Relaxed structures: Hf2Sn

Superlattices of Hf2Sn and Hf2Ga were built with (100) interfaces. Each has n planes of Sn and then n of Ga, and n was varied. Each stands free: its atoms and lattice relaxed, so the two kinds of layer share one in-plane lattice. The two pure crystals are given unstrained, in the same structure.

Hf4GaSn (P4/mcc), 1 + 1 superlattice, relaxed in PBEsol (GPAW) (doubtful: two programs disagree under PBEsol):
{"group": "P4/mcc", "cell": {"a": 6.738, "c": 5.412}, "sites": [["Ga", "2a", 0, 0, 0.25], ["Hf", "8m", 0.1433, 0.3396, 0], ["Sn", "2c", 0.5, 0.5, 0.25]]}

Hf4GaSn (Pbcm), 2 + 2 superlattice, relaxed in PBEsol (GPAW):
{"group": "Pbcm", "cell": {"a": 13.465, "b": 6.734, "c": 5.42}, "sites": [["Ga", "4c", 0.1199, 0.25, 0], ["Hf", "4d", 0.0477, 0.5945, 0.25], ["Hf", "4d", 0.1932, 0.5869, 0.75], ["Hf", "4d", 0.2914, 0.1079, 0.75], ["Hf", "4d", 0.4493, 0.103, 0.25], ["Sn", "4c", 0.3701, 0.75, 0]]}
